Relaxed structures: CdMnTe2

In CdMnTe2, every Mn atom was replaced by Cr, Co or Ni. Each began in the structure of CdMnTe2, and the atoms and the lattice relaxed within its symmetry.

CdCoTe2 (Cm), held on the lattice of CdMnTe2, spin-polarized, relaxed in PBEsol (VASP):
{"group": "Cm", "cell": {"a": 7.698, "b": 4.514, "c": 7.736, "beta": 109.33}, "sites": [["Cd", "2a", 0.0034, 0.5, 0.507], ["Co", "2a", 0.4978, 0.5, 0.9957], ["Te", "2a", 0.1141, 0, 0.3459], ["Te", "2a", 0.1347, 0.5, 0.9014]]}
